Relaxed structures: TiAlC2

Films of TiAlC2 with (10-10) faces were cut to different thicknesses. Each has the bulk's composition, and bare surfaces. Indices refer to the conventional cell of the ordered crystal (R-3m). On the cubic axes of the simpler crystal in which Al and Ti aren't told apart, (10-10) is of the type {211}. The in-plane lattice was held at the bulk's, and all atoms relaxed.

The (10-10) surface of TiAlC2 (R-3m), 3.6 Å film, relaxed in PBE (VASP):
16
Lattice="3.0759 0 0 0 14.6771 0 0 0 15.6642" pbc="T T F"
Al 1.538 0.863 6.266
C 0 2.104 6.556
Al 1.538 9.97 6.649
Ti 1.538 3.462 7.053
C 1.538 5.53 7.142
C 0 8.667 7.051
Ti 1.538 7.458 7.675
C 0 5.293 7.834
C 1.538 14.276 7.83
Ti 0 12.111 7.989
C 0 14.04 8.522
Ti 0 1.431 8.611
C 1.538 10.902 8.614
Al 0 9.599 9.016
C 1.538 2.788 9.108
Al 0 4.029 9.399

The (10-10) surface of TiAlC2 (R-3m), 4.4 Å film, relaxed in PBE (VASP):
20
Lattice="3.0759 0 0 0 14.6771 0 0 0 16.5523" pbc="T T F"
Ti 1.538 2.054 6.377
C 1.538 4.136 6.436
C 1.538 13.258 6.793
Al 0 5.297 6.931
Al 1.538 9.824 7.122
C 0 1.184 7.204
C 0 8.666 7.619
Ti 0 12.319 7.56
C 1.538 3.617 7.755
Al 1.538 0 8.276
Ti 1.538 7.339 8.276
C 1.538 11.06 8.797
C 0 6.011 8.933
Ti 0 2.358 8.992
C 0 13.493 9.348
Al 1.538 4.853 9.43
Al 0 9.38 9.621
C 1.538 1.419 9.759
C 1.538 10.541 10.116
Ti 1.538 12.623 10.175

The (10-10) surface of TiAlC2 (R-3m), 5.3 Å film, relaxed in PBE (VASP):
24
Lattice="3.0759 0 0 0 14.6771 0 0 0 17.4404" pbc="T T F"
Ti 1.538 2.497 6.314
C 1.538 12.847 6.455
C 0 1.312 6.819
C 1.538 4.612 6.96
Al 1.538 9.419 7.033
Al 0 5.889 7.269
C 0 8.079 7.353
Ti 0 12.025 7.43
Al 1.538 14.507 7.543
C 1.538 3.683 8.018
C 1.538 10.758 8.562
Ti 0 2.214 8.688
Ti 1.538 7.57 8.752
C 0 13.704 8.879
C 0 6.102 9.423
Al 0 9.955 9.897
Ti 1.538 12.437 10.01
C 1.538 1.706 10.087
Al 1.538 3.896 10.172
Al 0 0.366 10.407
C 0 5.173 10.48
C 1.538 8.473 10.621
C 0 11.615 10.986
Ti 0 7.288 11.126
